Relaxed structures: TaNb3C2N2

Biaxial strain was applied to TaNb3C2N2 in the (100) plane. Positive strain is tensile. Indices refer to the conventional cell of the ordered crystal (Pmm2). The atoms and the rest of the lattice relaxed, so that the only stress is the imposed one.

TaNb3C2N2 (Pmm2), relaxed in PBE (VASP):
{"group": "Pmm2", "cell": {"a": 3.052, "b": 5.456, "c": 5.262}, "sites": [["C", "2h", 0.5, 0.2499, 0.0009], ["N", "2g", 0, 0.2495, 0.4984], ["Nb", "1b", 0, 0.5, 0.8339], ["Nb", "1c", 0.5, 0, 0.6686], ["Nb", "1d", 0.5, 0.5, 0.3322], ["Ta", "1a", 0, 0, 0.1667]]}

TaNb3C2N2 (Pmm2), -0.75% biaxial strain in the (100) plane, relaxed in PBE (VASP):
{"group": "Pmm2", "cell": {"a": 3.067, "b": 5.415, "c": 5.222}, "sites": [["C", "2h", 0.5, 0.25, 0.0009], ["N", "2g", 0, 0.2496, 0.4985], ["Nb", "1b", 0, 0.5, 0.8343], ["Nb", "1c", 0.5, 0, 0.6676], ["Nb", "1d", 0.5, 0.5, 0.3332], ["Ta", "1a", 0, 0, 0.1661]]}

TaNb3C2N2 (Pmm2), -1.5% biaxial strain in the (100) plane, relaxed in PBE (VASP):
{"group": "Pmm2", "cell": {"a": 3.083, "b": 5.374, "c": 5.183}, "sites": [["C", "2h", 0.5, 0.25, 0.0008], ["N", "2g", 0, 0.2496, 0.4986], ["Nb", "1b", 0, 0.5, 0.8348], ["Nb", "1c", 0.5, 0, 0.6665], ["Nb", "1d", 0.5, 0.5, 0.3343], ["Ta", "1a", 0, 0, 0.1655]]}

TaNb3C2N2 (Pmm2), -2.25% biaxial strain in the (100) plane, relaxed in PBE (VASP):
{"group": "Pmm2", "cell": {"a": 3.1, "b": 5.333, "c": 5.143}, "sites": [["C", "2h", 0.5, 0.2501, 0.0008], ["N", "2g", 0, 0.2497, 0.4987], ["Nb", "1b", 0, 0.5, 0.8354], ["Nb", "1c", 0.5, 0, 0.6654], ["Nb", "1d", 0.5, 0.5, 0.3355], ["Ta", "1a", 0, 0, 0.1647]]}

TaNb3C2N2 (Pmm2), -2.25% biaxial strain in the (100) plane, other dimensions held, relaxed in PBE (VASP):
{"group": "Pmm2", "cell": {"a": 3.052, "b": 5.333, "c": 5.143}, "sites": [["C", "2h", 0.5, 0.2502, 0.0007], ["N", "2g", 0, 0.2497, 0.4988], ["Nb", "1b", 0, 0.5, 0.8348], ["Nb", "1c", 0.5, 0, 0.6661], ["Nb", "1d", 0.5, 0.5, 0.3347], ["Ta", "1a", 0, 0, 0.1654]]}
